Crystal record: Sr2CN2BrI (Cm)

This crystal was modelled from Ba2CN2BrI (Cm) by replacing Ba by Sr.

Method
The geometry is from r2SCAN (our DFT code, 500 eV cutoff) under symmetry constraints. Single-point runs followed with the hybrid HSE06 (our DFT code). Values from PBEsol (our DFT code) follow a separate relaxation.

Computing times, on virtual CPUs of a shared AMD EPYC server
Method | k-points | One run
r2SCAN (our DFT code) | 6×6×3 | 57 s on 1 CPU
PBEsol (our DFT code) | 6×6×3 | 31 s on 1 CPU
LAK (VASP) | 6×6×3 | not given
HSE06 (our DFT code) | 4×4×2 | 48 s on 1 CPU
DD-r2SCANH (our DFT code) | 4×4×2 | 1.7 min on 1 CPU
HSE06+BSE (VASP) | 6×6×3 | not given
One run is the wall time to compute the 7-atom cell from scratch, at fixed geometry with those k-points, plus any analysis of its bands, orbitals and charges, which differs between methods. One run of DD-r2SCANH (our DFT code) leaves out the run for its permittivity. The time of a method with +BSE in its name includes its semilocal bands and screening, but not the run whose gap it borrows.

Spin-orbit coupling is left out of the properties listed below, though the crystal holds I. The formation energy's elemental references include the Br2 molecule, diamond-cubic C and the I2 molecule.

Structure
The crystal is monoclinic (Cm). Its primitive cell in fractional coordinates:
a, b, c = 5.389, 5.389, 8.432 Å; α, β, γ = 95.67°, 95.67°, 47.88°
C 0.3256 0.3256 0.2035
N 0.4416 0.4416 0.1618
N 0.2098 0.2098 0.2453
Br 0.9501 0.9501 0.5143
I 0.6914 0.6914 0.8347
Sr 0.0076 0.0076 0.0215
Sr 0.6404 0.6404 0.4022

Properties
Band gap (eV): r2SCAN gives 4.50, HSE06 gives 5.09, PBEsol gives 3.93
Formation energy (eV/atom): r2SCAN gives −1.592, PBEsol gives −1.425
Volume per atom (Å³): r2SCAN gives 25.79, PBEsol gives 24.65
Mean static permittivity: r2SCAN gives 7.2, PBEsol gives 7.9
Bulk modulus (GPa): PBEsol gives 28
Harmonic-mean electron mass (m_e): r2SCAN gives 0.428, PBEsol gives 0.403

In r2SCAN the gap is indirect; the valence edge is mainly N p. The hybrid DD-r2SCANH in our DFT code disagrees on the band gap, giving 6.46 eV. MN12-L in the program VASP has no result, as it failed a test of convergence. Excitons were added by the Bethe-Salpeter equation (HSE06+BSE, in VASP), on PBEsol bands moved rigidly to the gap of HSE06. In tests, such excitons' binding energies lay up to 35% above those of published calculations. The ions are held still. In a polar crystal their screening weakens the real binding, at times severalfold if it is well under 1 eV. The equation's k-mesh and limited bands can put its refractive index 5% off, or 10% near the absorption edge. HSE06's gap is often 1 to 3 eV too narrow in a wide-gap crystal, and about 1 eV in a thin film, which puts the excitons too low by as much, and an index up to 15% too high. In HSE06+BSE, the lowest direct exciton's binding energy is 1.06 eV and the mean refractive index at 589 nm is 2.02. The binding energy counts from the smallest direct gap, and that exciton is dark or weak.

Stability
At 0 K, r2SCAN finds no imaginary vibration at the zone centre.